Relaxed structures: WMn4Al

In WMn4Al, every Mn atom was replaced by Co, Ni or Re. Each began in the structure of WMn4Al, and the atoms and the lattice relaxed within its symmetry.

WMn4Al (F-43m), spin-polarized, relaxed in vdW-DF-cx (VASP):
{"group": "F-43m", "cell": {"a": 6.578}, "sites": [["Al", "4c", 0.25, 0.25, 0.25], ["Mn", "16e", 0.1238, 0.1238, 0.6238], ["W", "4a", 0, 0, 0]]}

WMn4Al (F-43m), spin-polarized, relaxed in r2SCAN (our DFT code) (doubtful):
{"group": "F-43m", "cell": {"a": 6.67}, "sites": [["Al", "4c", 0.25, 0.25, 0.25], ["Mn", "16e", 0.1237, 0.1237, 0.6237], ["W", "4a", 0, 0, 0]]}

WMn4Al (F-43m), spin-polarized, relaxed in HSE06 (our DFT code) (doubtful):
{"group": "F-43m", "cell": {"a": 7.29}, "sites": [["Al", "4c", 0.25, 0.25, 0.25], ["Mn", "16e", 0.1263, 0.1263, 0.6263], ["W", "4a", 0, 0, 0]]}

WMn4Al (F-43m), spin-polarized, relaxed in HSE03 (our DFT code) (doubtful):
{"group": "F-43m", "cell": {"a": 7.286}, "sites": [["Al", "4c", 0.25, 0.25, 0.25], ["Mn", "16e", 0.1263, 0.1263, 0.6263], ["W", "4a", 0, 0, 0]]}

WCo4Al (F-43m), spin-polarized, unstable to distortion according to a learned potential, relaxed in vdW-DF-cx (VASP):
{"group": "F-43m", "cell": {"a": 6.508}, "sites": [["Al", "4c", 0.25, 0.25, 0.25], ["Co", "16e", 0.1244, 0.1244, 0.6244], ["W", "4a", 0, 0, 0]]}

WCo4Al (F-43m), spin-polarized, unstable to distortion according to a learned potential, relaxed in r2SCAN (our DFT code) (doubtful):
{"group": "F-43m", "cell": {"a": 6.599}, "sites": [["Al", "4c", 0.25, 0.25, 0.25], ["Co", "16e", 0.1249, 0.1249, 0.6249], ["W", "4a", 0, 0, 0]]}

WCo4Al (F-43m), spin-polarized, unstable to distortion according to a learned potential, relaxed in HSE06 (our DFT code) (doubtful):
{"group": "F-43m", "cell": {"a": 6.79}, "sites": [["Al", "4c", 0.25, 0.25, 0.25], ["Co", "16e", 0.1257, 0.1257, 0.6257], ["W", "4a", 0, 0, 0]]}

WNi4Al (F-43m), spin-polarized, unstable to distortion according to a learned potential, relaxed in vdW-DF-cx (VASP):
{"group": "F-43m", "cell": {"a": 6.567}, "sites": [["Al", "4c", 0.25, 0.25, 0.25], ["Ni", "16e", 0.1253, 0.1253, 0.6253], ["W", "4a", 0, 0, 0]]}

WNi4Al (F-43m), spin-polarized, unstable to distortion according to a learned potential, relaxed in r2SCAN (our DFT code) (doubtful):
{"group": "F-43m", "cell": {"a": 6.572}, "sites": [["Al", "4c", 0.25, 0.25, 0.25], ["Ni", "16e", 0.1252, 0.1252, 0.6252], ["W", "4a", 0, 0, 0]]}

WNi4Al (F-43m), spin-polarized, unstable to distortion according to a learned potential, relaxed in HSE06 (our DFT code) (doubtful):
{"group": "F-43m", "cell": {"a": 6.58}, "sites": [["Al", "4c", 0.25, 0.25, 0.25], ["Ni", "16e", 0.1254, 0.1254, 0.6254], ["W", "4a", 0, 0, 0]]}

WNi4Al (F-43m), spin-polarized, unstable to distortion according to a learned potential, relaxed in HSE03 (our DFT code) (doubtful):
{"group": "F-43m", "cell": {"a": 6.585}, "sites": [["Al", "4c", 0.25, 0.25, 0.25], ["Ni", "16e", 0.1254, 0.1254, 0.6254], ["W", "4a", 0, 0, 0]]}

WRe4Al (F-43m), unstable to distortion according to a learned potential, relaxed in vdW-DF-cx (VASP):
{"group": "F-43m", "cell": {"a": 7.224}, "sites": [["Al", "4c", 0.25, 0.25, 0.25], ["Re", "16e", 0.1241, 0.1241, 0.6241], ["W", "4a", 0, 0, 0]]}

WRe4Al (F-43m), unstable to distortion according to a learned potential, relaxed in HSE06 (our DFT code):
{"group": "F-43m", "cell": {"a": 7.207}, "sites": [["Al", "4c", 0.25, 0.25, 0.25], ["Re", "16e", 0.1241, 0.1241, 0.6241], ["W", "4a", 0, 0, 0]]}

WRe4Al (F-43m), unstable to distortion according to a learned potential, relaxed in HSE03 (our DFT code):
{"group": "F-43m", "cell": {"a": 7.211}, "sites": [["Al", "4c", 0.25, 0.25, 0.25], ["Re", "16e", 0.1241, 0.1241, 0.6241], ["W", "4a", 0, 0, 0]]}

WNi4Al (F-43m), held on the lattice of WMn4Al, spin-polarized, relaxed in PBEsol (our DFT code):
{"group": "F-43m", "cell": {"a": 6.573}, "sites": [["Al", "4c", 0.25, 0.25, 0.25], ["Ni", "16e", 0.1253, 0.1253, 0.6253], ["W", "4a", 0, 0, 0]]}

WNi4Al (F-43m), held on the lattice of WMn4Al, spin-polarized, relaxed in vdW-DF-cx (VASP):
{"group": "F-43m", "cell": {"a": 6.578}, "sites": [["Al", "4c", 0.25, 0.25, 0.25], ["Ni", "16e", 0.1253, 0.1253, 0.6253], ["W", "4a", 0, 0, 0]]}

WNi4Al (F-43m), held on the lattice of WMn4Al, spin-polarized, relaxed in r2SCAN (our DFT code) (doubtful):
{"group": "F-43m", "cell": {"a": 6.67}, "sites": [["Al", "4c", 0.25, 0.25, 0.25], ["Ni", "16e", 0.1253, 0.1253, 0.6253], ["W", "4a", 0, 0, 0]]}

WNi4Al (F-43m), held on the lattice of WMn4Al, spin-polarized, relaxed in HSE06 (our DFT code) (doubtful):
{"group": "F-43m", "cell": {"a": 7.289}, "sites": [["Al", "4c", 0.25, 0.25, 0.25], ["Ni", "16e", 0.1233, 0.1233, 0.6233], ["W", "4a", 0, 0, 0]]}

WNi4Al (F-43m), held on the lattice of WMn4Al, spin-polarized, relaxed in HSE03 (our DFT code) (doubtful):
{"group": "F-43m", "cell": {"a": 7.286}, "sites": [["Al", "4c", 0.25, 0.25, 0.25], ["Ni", "16e", 0.1236, 0.1236, 0.6236], ["W", "4a", 0, 0, 0]]}
